Relaxed structures: Zr3TiN4

The Ti and Zr atoms of Zr3TiN4 were arranged in different patterns on the sites that they share. All patterns used one cell of 16 atoms with 8 of these sites, and the atoms and the lattice relaxed.

Zr3TiN4 (I4/mmm), relaxed in r2SCAN (VASP):
{"group": "I4/mmm", "cell": {"a": 4.52, "c": 18.062}, "sites": [["N", "2a", 0, 0, 0], ["N", "2b", 0, 0, 0.5], ["N", "4e", 0, 0, 0.2475], ["N", "8g", 0, 0.5, 0.125], ["Ti", "4e", 0, 0, 0.1255], ["Zr", "4c", 0, 0.5, 0], ["Zr", "4d", 0, 0.5, 0.25], ["Zr", "4e", 0, 0, 0.3748]]}

Zr3TiN4 (I4/mmm), relaxed in PBEsol (VASP):
{"group": "I4/mmm", "cell": {"a": 4.487, "c": 17.922}, "sites": [["N", "2a", 0, 0, 0], ["N", "2b", 0, 0, 0.5], ["N", "4e", 0, 0, 0.2471], ["N", "8g", 0, 0.5, 0.125], ["Ti", "4e", 0, 0, 0.1253], ["Zr", "4c", 0, 0.5, 0], ["Zr", "4d", 0, 0.5, 0.25], ["Zr", "4e", 0, 0, 0.3746]]}

Zr3TiN4 (Imma), relaxed in r2SCAN (VASP):
{"group": "Imma", "cell": {"a": 4.52, "b": 4.522, "c": 18.047}, "sites": [["N", "4e", 0, 0.25, 0.1873], ["N", "4e", 0, 0.25, 0.4408], ["N", "4e", 0, 0.25, 0.6844], ["N", "4e", 0, 0.25, 0.9377], ["Ti", "4e", 0, 0.25, 0.5596], ["Zr", "4e", 0, 0.25, 0.0604], ["Zr", "4e", 0, 0.25, 0.3151], ["Zr", "4e", 0, 0.25, 0.8146]]}

Zr3TiN4 (Imma), relaxed in PBEsol (VASP):
{"group": "Imma", "cell": {"a": 4.488, "b": 4.49, "c": 17.905}, "sites": [["N", "4e", 0, 0.25, 0.0589], ["N", "4e", 0, 0.25, 0.3126], ["N", "4e", 0, 0.25, 0.5624], ["N", "4e", 0, 0.25, 0.8159], ["Ti", "4e", 0, 0.25, 0.9401], ["Zr", "4e", 0, 0.25, 0.185], ["Zr", "4e", 0, 0.25, 0.4394], ["Zr", "4e", 0, 0.25, 0.6859]]}
